Relaxed structures: Hf2NbCN2

Films of Hf2NbCN2 with (110) faces were cut to different thicknesses. Each has the bulk's composition, and bare surfaces. The in-plane lattice was held at the bulk's, and all atoms relaxed.

The (110) surface of Hf2NbCN2 (I4mm), 4.5 Å film, relaxed in r2SCAN:
12
Lattice="4.517 0 0 -2.2585 6.817 0 0 0 15.2462" pbc="T T F"
N 2.258 2.294 6.407
C 2.258 6.799 6.413
Hf 2.258 0.084 6.548
Hf 2.258 4.555 6.546
N 0 4.532 6.619
Nb 0 2.187 6.666
Nb 2.258 2.187 8.58
N 2.258 4.532 8.628
Hf 0 0.084 8.698
Hf 0 4.555 8.7
N 0 2.294 8.84
C 0 6.799 8.833

The (110) surface of Hf2NbCN2 (I4mm), 4.5 Å film, relaxed in PBEsol:
12
Lattice="4.4897 0 0 -2.2448 6.7655 0 0 0 15.2462" pbc="T T F"
C 0 0.001 6.428
N 2.245 2.266 6.445
Hf 2.245 0.053 6.553
N 0 4.497 6.581
Hf 2.245 4.523 6.559
Nb 0 2.191 6.662
Nb 2.245 2.191 8.585
Hf 0 0.053 8.693
Hf 0 4.523 8.688
N 2.245 4.497 8.665
C 2.245 0.001 8.819
N 0 2.266 8.801

The (110) surface of Hf2NbCN2 (I4mm), 6.7 Å film, relaxed in r2SCAN:
18
Lattice="4.517 0 0 -2.2585 6.817 0 0 0 17.4925" pbc="T T F"
N 2.258 2.29 6.38
C 2.259 6.815 6.381
Hf 2.259 0.067 6.549
N 0 4.514 6.485
Hf 2.258 4.539 6.596
Nb 0 2.194 6.721
Hf 0 0.059 8.746
Nb 2.258 2.205 8.746
N 0 2.327 8.746
N 2.259 4.535 8.746
Hf 0 4.601 8.746
C 0 6.787 8.746
Nb 0 2.194 10.772
Hf 2.259 0.067 10.943
Hf 2.258 4.539 10.896
N 0 4.514 11.008
N 2.258 2.29 11.113
C 2.259 6.815 11.111

The (110) surface of Hf2NbCN2 (I4mm), 6.7 Å film, relaxed in PBEsol:
18
Lattice="4.4897 0 0 -2.2448 6.7655 0 0 0 17.4925" pbc="T T F"
C 0 0.015 6.408
N 2.245 2.264 6.402
N 0 4.488 6.471
Hf 2.245 0.049 6.559
Hf 2.245 4.497 6.613
Nb 0 2.203 6.728
Hf 0 0.047 8.746
Nb 2.245 2.198 8.746
N 0 2.29 8.746
Hf 0 4.547 8.746
N 2.245 4.5 8.746
C 0 6.745 8.746
Nb 0 2.203 10.764
Hf 2.245 0.049 10.934
Hf 2.245 4.497 10.879
N 0 4.488 11.022
C 0 0.015 11.084
N 2.245 2.264 11.091

The (110) surface of Hf2NbCN2 (I4mm), 9.0 Å film, relaxed in r2SCAN:
24
Lattice="4.517 0 0 -2.2585 6.817 0 0 0 19.7387" pbc="T T F"
N 2.258 2.301 6.338
C 0 0.018 6.397
Hf 2.258 0.075 6.523
N 0 4.504 6.513
Hf 2.259 4.52 6.575
Nb 0 2.22 6.669
Nb 2.258 2.199 8.62
N 2.258 4.531 8.696
C 0 6.786 8.707
Hf 0 0.065 8.765
N 0 2.295 8.786
Hf 0 4.571 8.766
Hf 2.258 0.065 10.974
N 2.258 2.295 10.953
N 0 4.531 11.042
Hf 2.258 4.571 10.973
C 2.258 6.786 11.031
Nb 0 2.199 11.119
Nb 2.258 2.22 13.07
Hf 0 0.075 13.216
Hf 0 4.52 13.164
N 2.259 4.504 13.225
C 2.258 0.018 13.342
N 0 2.301 13.401

The (110) surface of Hf2NbCN2 (I4mm), 9.0 Å film, relaxed in PBEsol:
24
Lattice="4.4897 0 0 -2.2448 6.7655 0 0 0 19.7387" pbc="T T F"
C 0 0.027 6.424
N 2.245 2.271 6.405
Hf 2.245 0.05 6.539
N 0 4.481 6.51
Hf 2.245 4.49 6.595
Nb 0 2.217 6.704
Nb 2.245 2.193 8.671
N 2.245 4.498 8.701
C 0 6.746 8.706
Hf 0 0.055 8.771
N 0 2.272 8.798
Hf 0 4.527 8.779
N 2.245 2.272 10.94
Hf 2.245 0.055 10.968
N 0 4.498 11.038
Hf 2.245 4.527 10.96
C 2.245 6.746 11.033
Nb 0 2.193 11.067
Nb 2.245 2.217 13.035
Hf 0 4.49 13.144
Hf 0 0.05 13.2
N 2.245 4.481 13.229
C 2.245 0.027 13.315
N 0 2.271 13.334
